Relaxed structures: Hf3ZrO8

In Hf3ZrO8, every Zr atom was replaced by Ti or Sn. Each began in the structure of Hf3ZrO8, and the atoms and the lattice relaxed within its symmetry.

Hf3TiO8 (P-4m2), unstable to distortion according to a learned potential, relaxed in PBE (GPAW):
{"group": "P-4m2", "cell": {"a": 3.561, "c": 10.451}, "sites": [["Hf", "1b", 0.5, 0.5, 0], ["Hf", "2e", 0, 0, 0.2536], ["O", "2g", 0, 0.5, 0.0984], ["O", "2g", 0, 0.5, 0.3498], ["O", "2g", 0, 0.5, 0.5867], ["O", "2g", 0, 0.5, 0.8447], ["Ti", "1c", 0.5, 0.5, 0.5]]}

Hf3SnO8 (P-4m2), unstable to distortion according to a learned potential, relaxed in PBE (GPAW):
{"group": "P-4m2", "cell": {"a": 3.603, "c": 10.623}, "sites": [["Hf", "1b", 0.5, 0.5, 0], ["Hf", "2e", 0, 0, 0.2477], ["O", "2g", 0, 0.5, 0.0954], ["O", "2g", 0, 0.5, 0.342], ["O", "2g", 0, 0.5, 0.5961], ["O", "2g", 0, 0.5, 0.8473], ["Sn", "1c", 0.5, 0.5, 0.5]]}

Hf3TiO8 (P-4m2), held on the lattice of Hf3ZrO8, relaxed in PBE (GPAW):
{"group": "P-4m2", "cell": {"a": 3.607, "c": 10.475}, "sites": [["Hf", "1b", 0.5, 0.5, 0], ["Hf", "2e", 0, 0, 0.2534], ["O", "2g", 0, 0.5, 0.0963], ["O", "2g", 0, 0.5, 0.3475], ["O", "2g", 0, 0.5, 0.5851], ["O", "2g", 0, 0.5, 0.8429], ["Ti", "1c", 0.5, 0.5, 0.5]]}
